Computed properties of ZrCuZn2 (F-43m)

ZrCuZn2 was built from ZrAuZn2 (F-43m) by replacing Au by Cu.

Method
We optimised the atoms and lattice with plane-wave r2SCAN in our DFT code, keeping the symmetry. For comparison we relaxed it with PBEsol (our DFT code).

Computing times, on virtual CPUs of a shared AMD EPYC server
Method | k-points | One run
r2SCAN (our DFT code) | 11×11×11 | 26 s on 1 CPU
PBEsol (our DFT code) | 11×11×11 | 16 s on 1 CPU
rSCAN (GPAW) | 11×11×11 | not given
HSE06 (our DFT code) | 9×9×9 | 36 s on 4 CPUs
One run is the wall time to compute the 4-atom cell from scratch, at fixed geometry with those k-points, plus any analysis of its bands, orbitals and charges, which differs between methods.

The plasma energy is the unscreened one, from the bands' slopes on the Fermi surface, which was sampled on a fine grid of its own, and not on the k-mesh. It is not the plasmon's energy, which is shifted by transitions between bands. Among metals that have been measured, Drude fits to optical data mostly come within 10% of such values for simple and noble metals. They are up to about 40% lower for transition metals and their compounds, and lower still for strongly correlated ones. The resistivity is only the part that phonons cause in a perfect, ordered crystal, by the Boltzmann equation with harmonic phonons and no thermal expansion. ABINIT's is scaled to our DFT code's PBEsol plasma energy. In tests, half of 74 compounds measured 1.1 to 2 times r2SCAN's value, or 1.2 to 2.1 times PBEsol's, in part from their defects. A quarter measured more, carbides often several times as much, and a few about a third less than was computed.

Structure
The crystal is cubic (F-43m). Its primitive cell in JSON:
{"lattice_angstrom": [[0.0, 3.1208, 3.1208], [3.1208, 0.0, 3.1208], [3.1208, 3.1208, 0.0]], "species": ["Zn", "Zn", "Zr", "Cu"], "fractional": [[0.5, 0.5, 0.5], [0.25, 0.25, 0.25], [0.0, 0.0, 0.0], [0.75, 0.75, 0.75]]}

Properties
Method | Formation energy (eV/atom) | Volume per atom (Å³) | Resistivity from phonons at 300 K (mean over directions), in μΩ cm | Drude plasma energy (mean over directions), in eV
r2SCAN | −0.243 | 15.20 | 20.3 | 5.35
PBEsol | −0.236 | 14.91 | 19.9 | 5.24

It has no band gap in r2SCAN, and the states at the Fermi level are mainly Zr d. It has none in HSE06 either.

Stability
At 0 K, r2SCAN finds no imaginary vibration in a supercell of 256 atoms.